Relaxed structures: CdSn4Se5

Films of CdSn4Se5 with (100) faces were cut to different thicknesses. Each has the bulk's composition, and bare surfaces. Indices refer to the conventional cell of the ordered crystal (I4/m). On the cubic axes of the simpler crystal in which Cd and Sn aren't told apart, (100) is of the type {310}. The in-plane lattice was held at the bulk's, and all atoms relaxed.

The (100) surface of CdSn4Se5 (I4/m), 4.7 Å film, relaxed in r2SCAN:
10
Lattice="9.4271 0 0 0 5.9941 0 0 0 16.9278" pbc="T T F"
Sn 8.728 2.943 6.602
Se 8.491 0.278 6.721
Sn 1.954 0.142 7.737
Se 1.917 3.221 7.885
Se 4.714 0.064 8.464
Cd 4.714 3.347 8.464
Se 7.51 3.221 9.043
Sn 7.473 0.142 9.191
Se 0.936 0.278 10.207
Sn 0.699 2.943 10.326

The (100) surface of CdSn4Se5 (I4/m), 4.7 Å film, relaxed in PBEsol:
10
Lattice="9.309 0 0 0 5.9173 0 0 0 16.9278" pbc="T T F"
Se 8.505 0.257 6.616
Sn 8.533 3 6.659
Se 1.851 3.143 7.727
Sn 1.869 0.157 7.859
Se 4.654 0.109 8.464
Cd 4.654 3.142 8.464
Sn 7.44 0.157 9.069
Se 7.458 3.143 9.201
Se 0.804 0.257 10.312
Sn 0.776 3 10.268

The (100) surface of CdSn4Se5 (I4/m), 9.3 Å film, relaxed in r2SCAN:
20
Lattice="9.4271 0 0 0 5.9941 0 0 0 21.5814" pbc="T T F"
Sn 8.577 3.002 6.442
Se 8.48 0.282 6.744
Sn 1.711 0.085 7.59
Se 1.794 3.329 7.568
Se 4.683 0.202 8.262
Cd 4.395 2.893 8.49
Se 7.074 3.304 8.668
Sn 7.264 0.049 9.168
Se 1.212 0.29 10.415
Sn 0.824 3.142 10.452
Sn 3.889 0.145 11.13
Se 3.501 3.287 11.166
Sn 6.877 3.046 12.413
Se 7.066 0.307 12.914
Cd 0.319 5.89 13.091
Se 0.03 3.199 13.319
Se 2.919 0.332 14.013
Sn 3.002 3.082 13.992
Se 5.66 3.279 14.838
Sn 5.563 0.005 15.139

The (100) surface of CdSn4Se5 (I4/m), 9.3 Å film, relaxed in PBEsol:
20
Lattice="9.309 0 0 0 5.9173 0 0 0 21.5814" pbc="T T F"
Sn 8.561 3.019 6.638
Se 8.478 0.236 6.753
Sn 1.809 0.116 7.618
Se 1.906 3.222 7.585
Se 4.722 0.168 8.369
Cd 4.465 2.873 8.611
Se 7.15 3.216 8.962
Sn 7.346 0.148 9.252
Se 1.124 0.244 10.369
Sn 0.838 3.124 10.409
Sn 3.816 0.165 11.172
Se 3.53 3.203 11.213
Sn 6.618 3.107 12.329
Se 6.813 0.258 12.619
Cd 0.189 5.832 12.97
Se 9.241 3.126 13.212
Se 2.749 0.264 13.996
Sn 2.846 3.075 13.963
Se 5.485 3.194 14.828
Sn 5.402 0.061 14.943

The (100) surface of CdSn4Se5 (I4/m), 14.0 Å film, relaxed in r2SCAN:
30
Lattice="9.4271 0 0 0 5.9941 0 0 0 26.235" pbc="T T F"
Sn 8.676 2.947 6.536
Se 8.625 0.255 6.595
Sn 1.851 0.102 7.426
Se 1.962 3.26 7.475
Se 4.813 0.152 8.342
Cd 4.566 2.845 8.583
Se 7.278 3.22 8.918
Sn 7.467 0.094 9.139
Se 1.195 0.264 10.153
Sn 1.026 3.145 10.193
Sn 3.811 0.136 11.096
Se 3.669 3.276 11.169
Sn 6.777 3.066 12.205
Se 6.922 0.402 12.34
Cd 0 0.087 13.117
Se 0 3.324 13.117
Se 2.505 0.402 13.895
Sn 2.65 3.066 14.03
Sn 5.616 0.136 15.139
Se 5.758 3.276 15.066
Sn 8.401 3.145 16.042
Se 8.232 0.264 16.082
Sn 1.961 0.094 17.096
Se 2.149 3.22 17.317
Cd 4.861 2.845 17.652
Se 4.614 0.152 17.893
Sn 7.576 0.102 18.809
Se 7.466 3.26 18.76
Se 0.802 0.255 19.64
Sn 0.751 2.947 19.699

The (100) surface of CdSn4Se5 (I4/m), 14.0 Å film, relaxed in PBEsol:
30
Lattice="9.309 0 0 0 5.9173 0 0 0 26.235" pbc="T T F"
Se 8.587 0.239 6.683
Sn 8.659 2.952 6.685
Sn 1.887 0.144 7.607
Se 2.02 3.194 7.579
Se 4.794 0.138 8.436
Cd 4.57 2.828 8.703
Se 7.289 3.164 9.108
Sn 7.463 0.149 9.268
Se 1.113 0.237 10.309
Sn 1.024 3.131 10.294
Sn 3.807 0.158 11.187
Se 3.72 3.201 11.276
Sn 6.648 3.063 12.141
Se 6.758 0.312 12.283
Cd 0 0.078 13.117
Se 0 3.201 13.117
Se 2.551 0.312 13.952
Sn 2.661 3.063 14.094
Sn 5.502 0.158 15.048
Se 5.589 3.201 14.959
Se 8.196 0.237 15.926
Sn 8.285 3.131 15.941
Sn 1.846 0.149 16.967
Se 2.02 3.164 17.127
Cd 4.739 2.828 17.532
Se 4.515 0.138 17.799
Sn 7.422 0.144 18.628
Se 7.289 3.194 18.656
Se 0.722 0.239 19.552
Sn 0.65 2.952 19.55

The (100) surface of CdSn4Se5 (I4/m), 18.6 Å film, relaxed in r2SCAN:
40
Lattice="9.4271 0 0 0 5.9941 0 0 0 30.8886" pbc="T T F"
Sn 8.722 2.968 6.178
Se 8.63 0.228 6.412
Sn 1.845 0.05 7.219
Se 1.94 3.27 7.241
Se 4.828 0.144 8.183
Cd 4.587 2.871 8.321
Se 7.288 3.235 8.464
Sn 7.509 0.017 8.906
Se 1.289 0.264 10.031
Sn 1.067 3.139 10.059
Sn 3.945 0.075 10.83
Se 3.71 3.268 10.838
Sn 6.913 3.102 12.164
Se 7.083 0.33 12.347
Cd 0.258 0.017 12.754
Se 0.158 3.258 12.966
Se 2.564 0.327 14.076
Sn 2.789 3.132 14.104
Se 5.857 3.295 14.721
Sn 5.826 0.169 14.828
Sn 8.315 3.166 16.06
Se 8.284 0.298 16.168
Sn 1.925 0.135 16.784
Se 2.149 3.325 16.813
Se 4.556 0.261 17.923
Cd 4.455 3.014 18.135
Se 7.057 3.327 18.542
Sn 7.227 0.105 18.725
Se 1.004 0.271 20.05
Sn 0.768 3.073 20.058
Sn 3.647 0.142 20.829
Se 3.425 3.261 20.858
Sn 6.631 3.014 21.983
Se 6.853 0.238 22.424
Cd 0.126 5.868 22.568
Se 9.313 3.142 22.705
Se 2.773 0.272 23.647
Sn 2.869 3.047 23.669
Se 5.51 3.225 24.476
Sn 5.419 5.965 24.71

The (100) surface of CdSn4Se5 (I4/m), 18.6 Å film, relaxed in PBEsol:
40
Lattice="9.309 0 0 0 5.9173 0 0 0 30.8886" pbc="T T F"
Se 8.603 0.214 6.672
Sn 8.677 2.985 6.654
Sn 1.908 0.127 7.573
Se 2.032 3.179 7.551
Se 4.822 0.132 8.411
Cd 4.617 2.846 8.649
Se 7.324 3.167 9.051
Sn 7.511 0.142 9.229
Se 1.163 0.216 10.295
Sn 1.063 3.122 10.295
Sn 3.882 0.133 11.099
Se 3.763 3.18 11.188
Sn 6.657 3.094 12.236
Se 6.82 0.252 12.294
Cd 0.094 0.069 13.082
Se 0.053 3.157 13.111
Se 2.659 0.228 14.014
Sn 2.746 3.122 14.127
Sn 5.645 0.181 14.917
Se 5.608 3.187 14.943
Se 8.355 0.228 15.945
Sn 8.318 3.139 15.971
Sn 1.909 0.163 16.762
Se 1.996 3.186 16.874
Se 4.601 0.199 17.778
Cd 4.56 3.027 17.807
Se 7.144 3.211 18.595
Sn 7.307 0.135 18.653
Se 0.891 0.222 19.7
Sn 0.772 3.092 19.789
Sn 3.592 0.163 20.593
Se 3.491 3.174 20.593
Sn 6.452 3.101 21.659
Se 6.639 0.208 21.838
Cd 0.037 5.804 22.24
Se 9.141 3.091 22.477
Se 2.622 0.22 23.338
Sn 2.747 3.085 23.316
Sn 5.287 0.026 24.235
Se 5.36 3.173 24.217
